Magnetic moments of CrMn4Co10Si5 (R-3m)

The starting structure is Materials Project mp-1221846.

Method
VASP relaxed the atoms and the lattice in PBE, with PBE PAW potentials (Si, Cr_pv, Mn_pv, Co), a 520 eV cutoff, Gaussian smearing of 0.1 eV and 8×8×8 k-points along the computed cell's own vectors. The spins are collinear and spin–orbit coupling is left out, so no moment has an orbital part. An atom's moment is the part within a sphere round it, so the atoms' moments needn't add up to the cell's. In a test, such moments on V to Ni lay typically 0.2 to 0.4 μB from measured ordered moments.

Computing times, on virtual CPUs of a shared Intel Xeon server
Method | k-points | Work | Runs | Total CPU time
PBE (VASP) | 8×8×8 | 1 cell of 20 atoms, relaxed | 2 | 3.2 h
A total includes any relaxation, mostly from another method's geometry, and further runs for band edges, spin states, other properties or references, whose cells and meshes can differ.

The PBE formation energy is against the pure elements, each relaxed by the same method, and has no fitted corrections. In a test on known compounds, such values lay typically 0.05 eV per atom from measured enthalpies, and over 0.18 in one case of ten. It doesn't show whether the crystal is stable against other compounds.

Structure
The crystal is trigonal (R-3m). Its 20-atom cell in POSCAR format:
CrMn4Co10Si5
1.0
1.9896 3.4461 0
-1.9896 3.4461 0
0 -2.2974 16.2441
Si Cr Mn Co
5 1 4 10
Direct
0.6998 0.6998 0.0993
0.5 0.5 0.5
0.1001 0.1001 0.3003
0.3002 0.3002 0.9007
0.8999 0.8999 0.6997
0 0 0
0.6 0.6 0.7999
0.2 0.2 0.6
0.8 0.8 0.4
0.4 0.4 0.2001
0.05 0.05 0.1501
0.85 0.85 0.5501
0.4499 0.4499 0.3498
0.65 0.65 0.9499
0.2501 0.2501 0.7502
0.35 0.35 0.0501
0.15 0.15 0.4499
0.7499 0.7499 0.2498
0.95 0.95 0.8499
0.5501 0.5501 0.6502

Spin moments in μB, in the same order of atoms:
PBE: −0.03 −0.03 −0.02 −0.03 −0.02 2.05 2.97 3.00 3.00 2.97 1.02 1.04 1.02 0.98 1.04 0.98 1.04 1.04 1.02 1.02

Results
Property | Method and value
Net spin moment of the 20-atom cell | PBE gives 24.00 μB
Formation energy | PBE gives −0.419 eV/atom
Volume | PBE gives 11.14 Å³ per atom

In PBE the state given has parallel spins, and no gap or one of under 0.1 eV. Its spins started with sizes of 3 μB on Cr, 4 μB on Mn and 2.5 μB on Co. The crystal was relaxed from a start with parallel spins. No other order was tried, so the true one is left open. The relaxation kept the symmetry of the atoms and their starting spins. Any distortions of under 0.02 Å were then averaged out.